Relaxed structures: Ga8PAs7

One point defect at a time was put into Ga8PAs7: Ga vacancy (site 3 of 4); As-on-Ga antisite (site 4 of 4). The perfect cell has 32 atoms. Its lattice was held, and the atoms relaxed.

Ga8PAs7 (Cmm2), relaxed in r2SCAN:
{"group": "Cmm2", "cell": {"a": 7.976, "b": 15.946, "c": 5.64}, "sites": [["As", "2b", 0, 0.5, 0.2501], ["As", "4e", 0, 0.25, 0.2501], ["As", "8f", 0.2476, 0.1241, 0.75], ["Ga", "4c", 0.25, 0.25, 0.9981], ["Ga", "4d", 0.2444, 0, 0.0062], ["Ga", "4e", 0, 0.1221, 0.4923], ["Ga", "4e", 0, 0.3755, 0.5035], ["P", "2a", 0, 0, 0.2495]]}

Ga8PAs7 (Cmm2), relaxed in PBEsol:
{"group": "Cmm2", "cell": {"a": 7.965, "b": 15.924, "c": 5.629}, "sites": [["As", "2b", 0, 0.5, 0.25], ["As", "4e", 0, 0.2501, 0.2502], ["As", "8f", 0.2473, 0.124, 0.75], ["Ga", "4c", 0.25, 0.25, 0.998], ["Ga", "4d", 0.2442, 0, 0.0065], ["Ga", "4e", 0, 0.122, 0.4918], ["Ga", "4e", 0, 0.3756, 0.5038], ["P", "2a", 0, 0, 0.2495]]}

A neutral Ga vacancy (site 3 of 4) in Ga8PAs7 (Cmm2), 32-atom cell, relaxed in r2SCAN:
31
Lattice="3.9879 7.9731 0 -7.9758 0 5.6396 7.9758 0 5.6396" pbc="T T T"
Ga 1.999 4.027 0.043
As 1.973 1.967 1.409
As 2.198 5.97 1.509
Ga 3.984 2.035 2.82
Ga 0.084 5.973 2.763
Ga -0.001 1.892 2.884
As 3.986 4.13 4.118
As 3.985 0.001 4.241
As -3.988 3.976 4.232
As 0.003 3.987 4.233
As 7.969 4.011 4.236
As 0.004 7.943 4.243
P 3.985 7.9 4.196
Ga -1.903 0.001 5.575
Ga 1.908 0.003 5.57
Ga 2.038 4.003 5.604
Ga 5.932 3.999 5.608
Ga -2.049 7.908 5.64
Ga 10.029 7.91 5.633
Ga -1.993 4.039 5.679
As 1.987 1.988 7.042
As 5.998 1.966 7.037
As 1.991 5.999 7.045
As 5.983 5.997 7.043
As -1.979 1.995 7.051
As -2.209 5.978 7.155
Ga 3.995 1.968 8.444
Ga -0.087 5.995 8.395
Ga 0.003 1.959 8.499
Ga 3.988 6.022 8.501
P 0.005 0 9.871

A neutral Ga vacancy (site 3 of 4) in Ga8PAs7 (Cmm2), 32-atom cell, relaxed in PBEsol:
31
Lattice="3.9828 7.9623 0 -7.9652 -0.0002 5.6294 7.9652 0.0002 5.6294" pbc="T T T"
Ga 1.993 4.047 0.066
As 1.969 1.965 1.409
As 2.275 5.958 1.584
Ga 0.096 5.958 2.734
Ga 3.984 2.039 2.825
Ga -0.005 1.885 2.89
As 3.981 4.201 4.037
P 3.982 7.826 4.131
As -3.984 3.971 4.236
As -0.003 3.984 4.229
As 7.963 4.017 4.23
As -0.003 7.917 4.24
As 7.97 7.96 4.235
Ga 2.098 7.958 5.545
Ga 5.875 7.96 5.541
Ga 2.058 4.003 5.57
Ga 5.903 3.997 5.575
Ga -2.051 7.874 5.649
Ga 10.019 7.871 5.645
Ga -1.99 4.063 5.694
As -1.972 1.988 7.029
As 1.984 1.986 7.012
As 5.987 1.966 7.015
As 1.988 5.991 7.026
As 5.976 5.988 7.023
As -2.287 5.973 7.222
Ga 3.987 1.96 8.434
Ga -0.099 5.991 8.359
Ga 0.007 1.959 8.49
Ga 3.984 6.014 8.484
P 3.987 7.958 9.861

A neutral As-on-Ga antisite (site 4 of 4) in Ga8PAs7 (Cmm2), 32-atom cell, relaxed in r2SCAN:
32
Lattice="3.9879 7.9731 0 -7.9758 0 5.6396 7.9758 0 5.6396" pbc="T T T"
Ga 2.019 3.969 0.038
As 1.992 1.968 1.422
As 2.005 5.99 1.413
Ga 4.004 2.004 2.792
Ga 0 5.989 2.798
Ga 0.012 1.969 2.858
Ga 3.964 6.041 2.872
P 0.013 0.024 4.212
As 0.003 3.997 4.23
As 3.999 3.996 4.22
As -0.006 7.964 4.234
As 3.995 0.101 4.303
As 7.971 3.856 4.34
Ga -6.043 0.023 5.58
Ga -1.933 0.031 5.57
Ga 1.928 0.009 5.619
Ga 6.05 0.003 5.627
Ga -2.007 3.979 5.623
Ga 2.004 3.978 5.632
Ga 5.957 3.966 5.686
As -1.972 1.987 7.037
As -2.125 6.006 6.97
As 2.124 6.013 6.966
As 5.972 5.994 7.05
As 1.962 1.986 7.055
As 5.994 1.968 7.08
Ga 3.972 1.962 8.443
As 0.001 5.977 8.444
Ga -0.012 1.927 8.499
Ga 4.012 6.014 8.507
As 3.975 3.968 9.851
P 3.977 7.963 9.855

A neutral As-on-Ga antisite (site 4 of 4) in Ga8PAs7 (Cmm2), 32-atom cell, relaxed in PBEsol:
32
Lattice="3.9828 7.9623 0 -7.9652 -0.0002 5.6294 7.9652 0.0002 5.6294" pbc="T T T"
Ga 2.019 3.968 0.037
As 1.984 1.967 1.417
As 2.008 5.984 1.412
Ga 3.996 1.997 2.783
Ga 0 5.982 2.789
Ga 0.01 1.965 2.855
Ga 3.96 6.032 2.874
P 0.011 0.024 4.205
As 0.003 3.993 4.221
As 3.991 3.985 4.212
As -0.005 7.953 4.227
As 3.989 0.095 4.294
As 7.961 3.865 4.324
Ga -6.035 0.023 5.569
Ga -1.931 0.03 5.56
Ga 1.921 0.007 5.607
Ga 6.047 0.001 5.614
Ga -2.002 3.972 5.614
Ga 1.999 3.971 5.624
Ga 5.946 3.964 5.675
As -1.967 1.983 7.025
As 1.96 1.981 7.041
As -2.117 5.997 6.963
As 2.116 6.004 6.96
As 5.959 5.987 7.038
As 5.989 1.965 7.063
Ga 3.969 1.958 8.424
As 0.001 5.97 8.427
Ga -0.01 1.925 8.485
Ga 4.006 6.009 8.499
As 3.972 3.961 9.833
P 3.974 7.955 9.839
